Y3Sn4 (Cmcm)

Y3Sn4 was modelled from Y3Ge4 (Cmcm) by replacing Ge by Sn.

Structure relaxed by r2SCAN in the program VASP. Also run on that structure: BLYP (VASP). Relaxed separately: PBEsol (GPAW) and the machine-learned potential PET-MAD-S 1.6.

Computing times, on virtual CPUs of a shared Intel Xeon server
Method | k-points | One run
r2SCAN (VASP) | 9×9×2 | not given
PBEsol (GPAW) | 9×9×2 | 8.4 min on 8 CPUs
BLYP (VASP) | 9×9×2 | not given
PET-MAD-S 1.6 | n/a | under 1 s on 1 CPU
One run is the wall time to compute the 14-atom cell from scratch, at fixed geometry with those k-points, plus any analysis of its bands, orbitals and charges, which differs between methods.

The density of states is a broadened average over interpolated bands, and can be 20% or more from the value at the Fermi level itself.

data_Y3Sn4
_symmetry_space_group_name_H-M 'Cmcm'
_symmetry_Int_Tables_number 63
_cell_length_a 4.328
_cell_length_b 11.449
_cell_length_c 15.495
_cell_angle_alpha 90
_cell_angle_beta 90
_cell_angle_gamma 90
loop_
_atom_site_label
_atom_site_fract_x
_atom_site_fract_y
_atom_site_fract_z
Sn1 0 0 0
Sn2 0 0.2038 0.25
Sn3 0 0.3725 0.108
Y1 0 0.0627 0.75
Y2 0 0.663 0.0975

At 0 K, PET-MAD-S 1.6 finds a vibration that is very soft or unstable.

Property | Method and value
Formation energy (eV/atom) | r2SCAN gives −0.766, PBEsol gives −0.767, PET-MAD-S 1.6 gives −0.756
Volume per atom (Å³) | r2SCAN gives 27.42, PBEsol gives 26.34, PET-MAD-S 1.6 gives 27.43
Bulk modulus (GPa) | PET-MAD-S 1.6 gives 61
Density of states within 0.4 eV of E_F (states/eV per atom) | r2SCAN gives 0.36, PBEsol gives 0.40, BLYP gives 0.42

It has no band gap in r2SCAN, and the states at the Fermi level are mainly Y d and Sn p.